Crystal record: NbGeO4 (P2/c)

This crystal was modelled from HfZrO4 (Pc; itself made from HfO2 by substitution) by replacing Hf by Nb, then replacing Zr by Ge.

We optimised the atoms and lattice with plane-wave PBEsol in VASP, keeping the symmetry. For comparison we relaxed it with the machine-learned potential MACE-MPA-0.

Computing times, on virtual CPUs of a shared server
Method | k-points | One run
PBEsol (VASP) | 6×6×6 | 2.8 min on 6 CPUs
MACE-MPA-0 | n/a | 1.2 s on 1 CPU
One run is the wall time to compute the 12-atom cell from scratch, at fixed geometry with those k-points, plus any analysis of its bands, orbitals and charges, which differs between methods.

An atom moved by 0.8 Å as the cell relaxed, so its bonds may not be those that it was built with. A machine-learned potential finds that this structure, once disturbed, distorts and gains at least 16 meV per atom. The density of states is a broadened average over interpolated bands, and can be 20% or more from the value at the Fermi level itself.

The crystal is monoclinic (P2/c). Its primitive cell in extended XYZ format, in Å:
12
Lattice="4.5947 0 -0.0247 0 5.5137 0 -0.0229 0 4.9448" pbc="T T T"
O 0.124 2.109 1.858
O 0.112 3.405 4.33
O 2.304 0.731 2.715
O 2.316 4.783 0.243
O 2.164 2.109 0.15
O 2.153 3.405 2.623
O 4.567 4.783 1.741
O 4.556 0.73 4.214
Ge 1.144 3.533 1.004
Ge 1.133 1.981 3.477
Nb 3.441 0.789 0.992
Nb 3.43 4.725 3.464

At 0 K, MACE-MPA-0 finds it unstable, with imaginary vibration at the zone centre (down to 70i cm⁻¹).

Formation energy (eV/atom): PBEsol gives −2.202, MACE-MPA-0 gives −2.147
Volume per atom (Å³): PBEsol gives 10.44, MACE-MPA-0 gives 11.01
Density of states within 0.4 eV of E_F (states/eV per atom): PBEsol gives 0.27

It has no band gap in PBEsol, and the states at the Fermi level are mainly Nb d and O p.